Relaxed structures: MgCd2Zn2O5

One point defect at a time was put into MgCd2Zn2O5: Cd-on-Zn antisite; Mg interstitial. The perfect cell has 30 atoms. Its lattice was held, and the atoms relaxed.

MgCd2Zn2O5 (Cm), relaxed in r2SCAN (VASP):
{"group": "Cm", "cell": {"a": 5.859, "b": 16.795, "c": 3.335, "beta": 124.69}, "sites": [["Cd", "4b", 0.0024, 0.1052, 0.0028], ["Mg", "2a", 0.4907, 0, 0.9914], ["O", "2a", 0.2736, 0, 0.2743], ["O", "4b", 0.2061, 0.4008, 0.2065], ["O", "4b", 0.2793, 0.2104, 0.2786], ["Zn", "4b", 0.005, 0.2989, 0.0042]]}

A neutral Cd-on-Zn antisite in MgCd2Zn2O5 (Cm), 30-atom cell, relaxed in r2SCAN (VASP):
30
Lattice="-3.335 0 -4.8176 -6.67 0 4.8176 1.6675 8.3973 2.4088" pbc="T T T"
O -3.325 0.015 -3.46
Zn -1.683 3.366 -2.408
O -5.024 1.626 -1.379
O -1.652 1.699 -1.404
O -1.827 4.886 -1.187
O -5.011 4.828 -1.07
Cd -3.325 1.721 -0.002
Cd -6.684 1.781 0.028
Zn -6.63 5.018 0.041
Zn -3.371 4.994 0.022
Cd -0.002 5.057 -0.003
Mg -3.333 8.384 -0.035
O -6.664 6.738 0.988
O -3.317 6.709 0.976
O -0.026 6.913 1.117
O -6.676 0.009 1.329
O -3.31 3.495 1.31
O -0.032 3.391 1.399
O -6.665 3.542 1.363
Mg -5.006 0.007 2.367
Mg -8.335 0.063 2.377
Zn -4.964 3.354 2.392
Cd -8.315 6.697 2.425
Cd -4.98 6.679 2.393
Zn -1.693 3.328 2.454
Cd -1.708 6.618 2.469
O -4.995 1.668 3.398
O -4.837 4.872 3.641
O -1.672 8.392 3.755
Cd -6.664 1.716 4.813

A neutral Cd-on-Zn antisite in MgCd2Zn2O5 (Cm), 30-atom cell, relaxed in PBEsol (VASP):
30
Lattice="-3.3365 0 -4.798 -6.6729 0 4.798 1.6682 8.3929 2.399" pbc="T T T"
O -3.327 0.011 -3.455
Zn -1.677 3.362 -2.395
O -5.026 1.634 -1.369
O -1.653 1.699 -1.388
O -1.823 4.885 -1.178
O -5.012 4.835 -1.07
Cd -3.329 1.724 -0.001
Cd -6.687 1.777 0.027
Zn -6.635 5.015 0.035
Zn -3.373 4.994 0.022
Cd -0.001 5.047 -0.001
Mg -3.335 8.381 -0.038
O -6.667 6.728 0.989
O -3.321 6.702 0.978
O -0.024 6.895 1.118
O -6.679 0.01 1.316
O -3.314 3.491 1.305
O -0.028 3.384 1.396
O -6.669 3.536 1.351
Mg -5.008 0.007 2.356
Mg -8.339 0.058 2.367
Zn -1.695 3.331 2.444
Zn -4.971 3.357 2.382
Cd -8.316 6.688 2.415
Cd -4.985 6.677 2.384
Cd -1.71 6.619 2.456
O -4.997 1.675 3.39
O -4.845 4.876 3.624
O -1.673 8.39 3.73
Cd -6.664 1.715 4.796

A neutral Mg interstitial in MgCd2Zn2O5 (Cm), 30-atom cell, relaxed in r2SCAN (VASP):
31
Lattice="-3.335 0 -4.8176 -6.67 0 4.8176 1.6675 8.3973 2.4088" pbc="T T T"
O -3.366 3.277 -3.378
Mg -5.098 0 -2.387
Zn -1.678 3.397 -2.351
Mg -1.848 0.076 -2.21
O -5.134 1.582 -1.262
O -1.691 1.746 -1.301
O -4.858 4.675 -1.121
O -1.76 4.766 -0.92
O -1.751 8.363 -0.899
Zn -6.549 4.654 -0.144
Cd 0.002 1.553 0.032
Cd -3.398 2.002 -0.005
Cd -6.835 1.633 0.102
Zn -3.386 5.034 0.128
Zn -0.208 4.753 0.232
O 0.139 6.636 1.06
O -3.481 6.74 1.087
O -3.228 0.172 1.167
O -6.683 3.456 1.381
O -6.845 0.029 1.55
O -3.409 3.596 1.503
Cd -5.53 6.616 1.823
Mg -4.945 0.192 2.091
Zn -1.718 3.187 2.443
Zn -5.088 3.392 2.536
Cd -1.817 6.602 2.583
Cd -8.115 6.587 2.651
O -5.03 1.613 3.391
O -5.129 4.661 4.015
Mg -5.093 6.551 4.472
O -3.192 6.641 4.634

A neutral Mg interstitial in MgCd2Zn2O5 (Cm), 30-atom cell, relaxed in PBEsol (VASP):
31
Lattice="-3.3365 0 -4.798 -6.6729 0 4.798 1.6682 8.3929 2.399" pbc="T T T"
Zn -1.694 3.408 -2.348
Mg -1.846 0.078 -2.21
O -5.136 1.584 -1.258
O -1.682 1.756 -1.305
O -4.873 4.682 -1.128
O -1.776 4.776 -0.921
O -1.753 8.359 -0.907
Zn -6.548 4.651 -0.129
Cd 0 1.557 0.031
Cd -3.392 1.99 -0.019
Mg -3.436 8.382 0.022
Cd -6.837 1.636 0.095
Zn -3.405 5.028 0.129
Zn -0.217 4.757 0.214
O -3.223 0.162 1.141
O 0.128 6.633 1.073
O -3.481 6.725 1.102
O -0.04 3.282 1.422
O -6.696 3.444 1.378
O -6.843 0.003 1.51
O -3.417 3.575 1.484
Cd -5.517 6.611 1.863
Mg -4.938 0.2 2.072
Zn -1.726 3.187 2.427
Zn -5.091 3.389 2.52
Cd -8.123 6.587 2.644
Cd -1.807 6.596 2.565
O -5.038 1.618 3.382
O -5.128 4.675 3.98
Mg -5.072 6.543 4.512
O -3.165 6.642 4.667
